Relaxed structures: Pb6Se5

In Pb6Se5, one Pb atom in 18 (site 2 of 2) was replaced by Ga, In or Bi. All runs used one cell of 33 atoms, in which the atoms and the lattice relaxed.

Pb6Se5 (C2/m), relaxed in HSEsol:
{"group": "C2/m", "cell": {"a": 7.329, "b": 12.666, "c": 7.372, "beta": 109.27}, "sites": [["Pb", "4i", 0.2397, 0.5, 0.249], ["Pb", "8j", 0.2362, 0.3412, 0.7373], ["Se", "2a", 0, 0, 0], ["Se", "4g", 0, 0.3256, 0], ["Se", "4h", 0, 0.1665, 0.5]]}

Ga substituting for Pb (site 2 of 2) in Pb6Se5 (C2/m), 1 in 18, relaxed in r2SCAN:
33
Lattice="-1.1831 -6.4442 -7.0597 -1.2138 6.4381 -7.0491 9.8711 -0.0293 -7.1067" pbc="T T T"
Se 6.276 -2.118 -17.662
Se 6.251 2.091 -17.651
Pb 7.464 -0.02 -15.874
Se 4.985 -4.217 -14.16
Se 4.987 -0.021 -14.136
Se 4.996 4.152 -14.136
Se 8.609 6.395 -14.124
Pb 2.472 -0.001 -12.41
Pb -1.077 -2.106 -12.282
Pb -1.152 2.116 -12.342
Pb 6.245 2.09 -12.326
Pb 6.289 -2.061 -12.245
Se 3.721 -2.147 -10.631
Se 3.705 2.076 -10.628
Pb 4.813 -4.376 -9.006
Pb 8.552 -2.03 -9.001
Pb 1.448 -6.42 -8.937
Pb 1.205 2.092 -8.861
Pb 8.639 2.068 -8.879
Pb 4.916 4.258 -8.857
Ga 1.255 -2.149 -8.807
Pb 4.955 -0.063 -8.842
Se 2.505 -4.159 -7.131
Se 2.478 -0.031 -7.066
Se 2.464 4.135 -7.149
Se -1.177 -2.311 -7.048
Se -1.178 2.325 -6.983
Pb 7.394 -0.03 -5.387
Pb 3.725 -2.056 -5.277
Pb -0.044 0.029 -5.262
Pb 3.76 1.957 -5.159
Se 1.262 -2.132 -3.538
Se 1.241 2.104 -3.543

Ga substituting for Pb (site 2 of 2) in Pb6Se5 (C2/m), 1 in 18, relaxed in PBEsol:
33
Lattice="-1.1655 -6.3231 -6.9682 -1.177 6.3331 -6.9756 9.6972 -0.0047 -7.0322" pbc="T T T"
Se 6.151 -2.044 -17.475
Se 6.132 2.069 -17.475
Pb 0.169 0.026 -15.686
Pb 7.423 0.006 -15.68
Se 4.9 -4.064 -13.986
Se 4.913 0.014 -13.994
Se 4.9 4.053 -13.988
Pb 2.386 0.018 -12.283
Pb -1.006 -1.968 -12.063
Pb 6.172 -2.003 -12.134
Pb -1.068 2.038 -12.141
Pb 6.186 2.019 -12.149
Se 3.617 -2.075 -10.484
Se 3.657 2.073 -10.507
Se 0.076 -4.236 -10.447
Pb 4.76 -4.307 -8.898
Pb 8.414 -2.005 -8.875
Ga 1.222 -2.1 -8.754
Pb 1.162 2.001 -8.829
Pb 8.476 2.059 -8.824
Pb 4.808 4.295 -8.833
Pb 4.886 -0.046 -8.739
Se 2.447 -4.038 -7.023
Se -1.15 -2.259 -6.975
Se 2.422 -0.032 -7.016
Se 2.434 4.028 -7.025
Se -1.174 6.317 -6.971
Se -1.158 2.328 -6.938
Pb 7.198 0.002 -5.315
Pb 3.711 -1.998 -5.187
Pb -0.03 0.038 -5.237
Pb 3.718 1.954 -5.159
Se 1.228 -2.073 -3.492

In substituting for Pb (site 2 of 2) in Pb6Se5 (C2/m), 1 in 18, relaxed in r2SCAN (doubtful: the cells may differ in a second way, such as a distortion that only some of them made, so their differences needn't come from the stated change):
33
Lattice="-1.2057 -6.4475 -7.0522 -1.2303 6.4648 -7.064 9.9166 -0.0122 -7.0911" pbc="T T T"
Se 6.307 -2.098 -17.638
Se 6.267 2.129 -17.619
Pb 7.429 0.038 -15.86
Se 5.003 -4.251 -14.167
Se 4.994 -0.027 -14.08
Se 5.053 4.191 -14.121
Se 8.601 6.432 -14.087
Pb 2.449 0.057 -12.426
Pb 6.201 6.417 -12.424
Pb -1.143 -2.111 -12.325
Pb 6.227 2.141 -12.332
Pb -1.204 2.157 -12.343
Pb 6.257 -2.049 -12.172
Se 0.074 -4.316 -10.581
Se 3.737 -2.202 -10.571
Se 3.77 2.068 -10.609
Se 0.071 4.323 -10.58
In 1.014 -1.732 -9.121
Pb 4.746 -4.468 -9.022
Pb 8.503 -1.982 -8.995
Pb 1.46 -6.397 -8.941
Pb 5.12 -0.089 -8.923
Pb 1.22 2.167 -8.859
Pb 8.669 2.102 -8.813
Pb 4.951 4.238 -8.819
Se 2.564 -4.225 -7.057
Se 2.497 4.177 -7.149
Se -1.174 -2.309 -7.025
Se 2.432 -0.045 -7.005
Se -1.145 2.298 -6.988
Pb 3.697 -2.099 -5.299
Pb 0.037 0.053 -5.309
Pb 3.773 1.958 -5.121

In substituting for Pb (site 2 of 2) in Pb6Se5 (C2/m), 1 in 18, relaxed in PBEsol:
33
Lattice="-1.1641 -6.3453 -6.9748 -1.1606 6.3464 -6.9765 9.7119 0.0036 -7.051" pbc="T T T"
Se 6.188 -2.058 -17.479
Se 6.178 2.057 -17.477
Pb 0.199 0.02 -15.694
Pb 7.439 0.003 -15.701
Se 4.916 -4.091 -13.996
Se 8.551 -2.315 -14.002
Se 4.945 0.003 -13.993
Se 4.938 4.07 -13.993
Pb 2.411 0.049 -12.318
Pb -1.043 2.038 -12.155
Pb 6.209 2.027 -12.156
Pb -1.01 -2.011 -12.093
Pb 6.199 -2.012 -12.143
Se 3.664 -2.081 -10.507
Se 3.686 2.071 -10.51
Pb 4.771 -4.313 -8.907
Pb 8.426 -2.003 -8.895
In 1.093 -1.888 -8.947
Pb 1.195 2.041 -8.809
Pb 8.472 2.027 -8.847
Pb 4.832 4.304 -8.839
Pb 4.927 -0.038 -8.74
Se 2.457 -4.044 -7.044
Se 2.455 -0.017 -6.998
Se 2.468 4.044 -7.021
Se -1.159 6.319 -6.969
Se -1.142 2.317 -6.929
Pb 7.207 0.001 -5.318
Pb 3.717 -2.013 -5.201
Pb -0.043 0.007 -5.248
Pb 3.751 1.95 -5.138
Se 1.234 -2.086 -3.493
Se 1.226 2.042 -3.503

Bi substituting for Pb (site 2 of 2) in Pb6Se5 (C2/m), 1 in 18, relaxed in r2SCAN (doubtful: the cells may differ in a second way, such as a distortion that only some of them made, so their differences needn't come from the stated change):
33
Lattice="-1.2365 -6.4012 -7.0466 -1.2566 6.4528 -7.0903 9.935 0.0086 -7.0643" pbc="T T T"
Se 6.314 -2.071 -17.677
Se 6.222 2.197 -17.649
Pb 7.769 -0.021 -16.043
Pb 3.73 -2.078 -15.877
Se 5.005 -4.173 -14.175
Se 1.311 2.234 -14.081
Se 5.022 4.224 -14.135
Se 8.573 -6.37 -14.026
Se 4.864 0.01 -14.024
Pb -1.222 -2.053 -12.364
Pb 2.456 0.073 -12.422
Pb 6.201 2.121 -12.361
Pb 6.184 6.427 -12.393
Pb -1.264 2.106 -12.281
Pb 2.536 -4.379 -12.102
Pb 6.186 -1.953 -12.069
Se 0.045 -4.169 -10.599
Se 3.709 -2.186 -10.558
Se 3.793 2.131 -10.632
Pb 1.456 -6.335 -8.925
Pb 4.757 -4.471 -8.935
Pb 8.542 -2.018 -8.899
Bi 0.872 -1.788 -8.904
Pb 5.174 0.007 -8.897
Pb 8.545 1.979 -8.881
Pb 1.211 2.192 -8.878
Se 2.518 4.221 -7.211
Se -1.15 -2.274 -7.065
Se -1.176 2.295 -7.109
Se 2.287 -0.03 -7.048
Pb 3.679 -2.097 -5.291
Pb -0.072 0.064 -5.305
Se 1.283 -2.055 -3.542

Bi substituting for Pb (site 2 of 2) in Pb6Se5 (C2/m), 1 in 18, relaxed in PBEsol:
33
Lattice="-1.2326 -6.2979 -6.9364 -1.2281 6.3449 -6.9804 9.7276 0.0277 -6.9404" pbc="T T T"
Se 6.086 -2.022 -17.357
Se 6.072 2.137 -17.366
Pb 0.097 0.058 -15.635
Pb 7.394 0.057 -15.645
Se 8.488 -6.265 -13.871
Se 4.854 -4.038 -13.889
Se 4.847 0.03 -13.884
Se 4.854 4.112 -13.899
Pb 2.333 0.058 -12.221
Pb -1.162 -1.968 -12.083
Pb 6.16 2.023 -12.065
Pb -1.173 2.091 -12.133
Pb 2.478 4.339 -12.102
Pb 6.141 -1.914 -12.008
Se 0.017 -4.139 -10.382
Se 3.57 -2.087 -10.4
Se 3.646 2.096 -10.434
Bi 1.002 -1.81 -8.881
Pb 4.739 -4.331 -8.796
Pb 8.41 -1.943 -8.771
Pb 1.129 2.019 -8.791
Pb 8.419 1.996 -8.785
Pb 4.783 4.356 -8.806
Pb 4.974 0.017 -8.658
Se 2.375 -0.035 -7.004
Se -1.217 2.282 -6.956
Se 2.435 4.071 -6.997
Se 2.453 -4.079 -6.918
Se -1.165 -2.215 -6.939
Pb -0.143 0.037 -5.187
Pb 7.205 0.014 -5.214
Pb 3.736 1.991 -5.115
Se 1.203 -2.042 -3.46

Bi substituting for Pb (site 2 of 2) in Pb6Se5 (C2/m), 1 in 18, relaxed in HSEsol:
33
Lattice="-1.2322 -6.2969 -6.9341 -1.2287 6.3549 -6.9879 9.7387 0.0323 -6.9448" pbc="T T T"
Se 6.132 -2.011 -17.372
Se 6.095 2.163 -17.368
Pb 3.579 -1.941 -15.71
Pb 7.513 0.028 -15.717
Pb 0.134 0.099 -15.702
Se 4.883 -4.055 -13.921
Se 4.889 4.161 -13.912
Se 8.442 -6.252 -13.836
Se 4.8 0.038 -13.844
Pb 2.378 0.087 -12.239
Pb -1.201 -1.986 -12.124
Pb -1.189 2.078 -12.113
Pb 6.119 2.079 -12.113
Pb 2.47 -4.264 -12.017
Pb 6.063 -1.944 -11.964
Se 3.686 2.115 -10.45
Se 0.032 -4.108 -10.394
Se 3.602 -2.104 -10.399
Pb 4.712 -4.357 -8.793
Pb 8.394 -1.948 -8.761
Bi 0.906 -1.79 -8.794
Pb 8.388 1.97 -8.781
Pb 1.152 2.091 -8.766
Pb 5.018 0.024 -8.709
Se 2.303 -0.022 -6.962
Se -1.182 2.272 -6.978
Se 2.459 4.116 -7.045
Se 2.486 -4.112 -6.902
Se -1.127 -2.229 -6.936
Pb 3.658 -2.033 -5.16
Pb -0.096 0.048 -5.213
Pb 7.254 0.02 -5.222
Se 1.225 -2.03 -3.465
